Relaxed structures: LiPF6

Biaxial strain was applied to LiPF6 in the (0001) plane. Positive strain is tensile. Indices refer to the conventional cell of the ordered crystal (R-3). The atoms and the rest of the lattice relaxed, so that the only stress is the imposed one.

LiPF6 (R-3), relaxed in PBE (Quantum ESPRESSO):
{"group": "R-3", "cell": {"a": 5.066, "c": 12.821}, "sites": [["F", "18f", 0.043, 0.4434, 0.7402], ["Li", "3b", 0, 0, 0.5], ["P", "3a", 0, 0, 0]]}

LiPF6 (R-3), relaxed in PBE+D4 (VASP):
{"group": "R-3", "cell": {"a": 4.896, "c": 12.755}, "sites": [["F", "18f", 0.0414, 0.4185, 0.7407], ["Li", "3b", 0, 0, 0.5], ["P", "3a", 0, 0, 0]]}

LiPF6 (R-3), relaxed in PBEsol (SIESTA):
{"group": "R-3", "cell": {"a": 4.777, "c": 12.82}, "sites": [["F", "18f", 0.025, 0.7327, 0.0739], ["Li", "3b", 0, 0, 0.5], ["P", "3a", 0, 0, 0]]}

LiPF6 (R-3), +1% biaxial strain in the (0001) plane, relaxed in PBE (Quantum ESPRESSO):
{"group": "R-3", "cell": {"a": 5.118, "c": 12.763}, "sites": [["F", "18f", 0.0436, 0.5926, 0.7405], ["Li", "3b", 0, 0, 0.5], ["P", "3a", 0, 0, 0]]}

LiPF6 (R-3), +1% biaxial strain in the (0001) plane, relaxed in PBE+D4 (VASP):
{"group": "R-3", "cell": {"a": 4.946, "c": 12.689}, "sites": [["F", "18f", 0.042, 0.4245, 0.741], ["Li", "3b", 0, 0, 0.5], ["P", "3a", 0, 0, 0]]}

LiPF6 (R-3), +1% biaxial strain in the (0001) plane, relaxed in PBEsol (SIESTA):
{"group": "R-3", "cell": {"a": 4.821, "c": 12.771}, "sites": [["F", "18f", 0.0297, 0.2919, 0.0741], ["Li", "3b", 0, 0, 0.5], ["P", "3a", 0, 0, 0]]}

LiPF6 (R-3), +2% biaxial strain in the (0001) plane, relaxed in PBE (Quantum ESPRESSO):
{"group": "R-3", "cell": {"a": 5.168, "c": 12.707}, "sites": [["F", "18f", 0.0443, 0.4587, 0.7408], ["Li", "3b", 0, 0, 0.5], ["P", "3a", 0, 0, 0]]}

LiPF6 (R-3), +2% biaxial strain in the (0001) plane, relaxed in PBE+D4 (VASP):
{"group": "R-3", "cell": {"a": 4.995, "c": 12.624}, "sites": [["F", "18f", 0.0427, 0.6122, 0.7413], ["Li", "3b", 0, 0, 0.5], ["P", "3a", 0, 0, 0]]}

LiPF6 (R-3), +2% biaxial strain in the (0001) plane, relaxed in PBEsol (SIESTA):
{"group": "R-3", "cell": {"a": 4.868, "c": 12.695}, "sites": [["F", "18f", 0.0347, 0.2914, 0.0745], ["Li", "3b", 0, 0, 0.5], ["P", "3a", 0, 0, 0]]}

LiPF6 (R-3), +3% biaxial strain in the (0001) plane, relaxed in PBE (Quantum ESPRESSO):
{"group": "R-3", "cell": {"a": 5.219, "c": 12.651}, "sites": [["F", "18f", 0.0451, 0.5786, 0.7411], ["Li", "3b", 0, 0, 0.5], ["P", "3a", 0, 0, 0]]}

LiPF6 (R-3), +3% biaxial strain in the (0001) plane, relaxed in PBE+D4 (VASP):
{"group": "R-3", "cell": {"a": 5.044, "c": 12.559}, "sites": [["F", "18f", 0.0434, 0.4365, 0.7417], ["Li", "3b", 0, 0, 0.5], ["P", "3a", 0, 0, 0]]}

LiPF6 (R-3), +3% biaxial strain in the (0001) plane, relaxed in PBEsol (SIESTA):
{"group": "R-3", "cell": {"a": 4.916, "c": 12.631}, "sites": [["F", "18f", 0.0403, 0.291, 0.0749], ["Li", "3b", 0, 0, 0.5], ["P", "3a", 0, 0, 0]]}

LiPF6 (R-3), +3% biaxial strain in the (0001) plane, other dimensions held, relaxed in PBE (Quantum ESPRESSO):
{"group": "R-3", "cell": {"a": 5.219, "c": 12.822}, "sites": [["F", "18f", 0.0443, 0.4693, 0.7402], ["Li", "3b", 0, 0, 0.5], ["P", "3a", 0, 0, 0]]}

LiPF6 (R-3), +3% biaxial strain in the (0001) plane, other dimensions held, relaxed in PBE+D4 (VASP):
{"group": "R-3", "cell": {"a": 5.044, "c": 12.755}, "sites": [["F", "18f", 0.0425, 0.4384, 0.7407], ["Li", "3b", 0, 0, 0.5], ["P", "3a", 0, 0, 0]]}

LiPF6 (R-3), +3% biaxial strain in the (0001) plane, other dimensions held, relaxed in PBEsol (SIESTA):
{"group": "R-3", "cell": {"a": 4.916, "c": 12.825}, "sites": [["F", "18f", 0.0415, 0.4176, 0.7406], ["Li", "3b", 0, 0, 0.5], ["P", "3a", 0, 0, 0]]}
